Computed properties of LaY5P2As4 (C2/m)

LaY5P2As4 was modelled from La3PAs2 (Immm) by replacing 83.3% of the La by Y in an ordered pattern.

The geometry is from r2SCAN (VASP, 450 eV cutoff) under symmetry constraints. Values from PBEsol (VASP) and the machine-learned potential PET-OMat-S follow a separate relaxation.

Computing times, on virtual CPUs of a shared Intel Xeon server
Method | k-points | One run
r2SCAN (VASP) | 5×4×5 | not given
r2SCAN (GPAW) | 5×4×5 | 31 min on 8 CPUs
PBEsol (VASP) | 5×4×5 | not given
HSE06 (VASP) | 6×4×6 | not given
PET-OMat-S | n/a | under 1 s on 1 CPU
One run is the wall time to compute the 12-atom cell from scratch, at fixed geometry with those k-points, plus any analysis of its bands, orbitals and charges, which differs between methods. HSE06 (VASP) takes its exact exchange from every second k-point along each axis.

The formation energy's elemental references include orthorhombic P. The density of states is a broadened average over interpolated bands, and can be 20% or more from the value at the Fermi level itself.

The crystal is monoclinic, C2/m (No. 12), with a = 7.154 Å, b = 12.395 Å, c = 7.154 Å, β = 109.5°. Its sites are P 4i (0.244, 0, 0.754); As 8j (0.245, 0.1711, 0.245); Y 2a (0, 0, 0), 4h (0, 0.1633, 1/2), 4g (0, 0.3384, 0); La 2d (0, 1/2, 1/2).

Property | Method and value
Formation energy (eV/atom) | r2SCAN gives −1.840, PBEsol gives −1.590, PET-OMat-S gives −1.575
Volume per atom (Å³) | r2SCAN gives 24.92, PBEsol gives 23.94, PET-OMat-S gives 24.89
Bulk modulus (GPa) | PET-OMat-S gives 74
Density of states within 0.4 eV of E_F (states/eV per atom) | r2SCAN gives 0.08, PBEsol gives 0.14

It has no band gap in r2SCAN, and the states at the Fermi level are mainly Y d and As p. It has none in HSE06 either.

At 0 K, PET-OMat-S finds no imaginary vibration at the zone centre. Its r2SCAN energy of mixing from La3PAs2 and Y3PAs2 in the Immm structure is +13 meV/atom.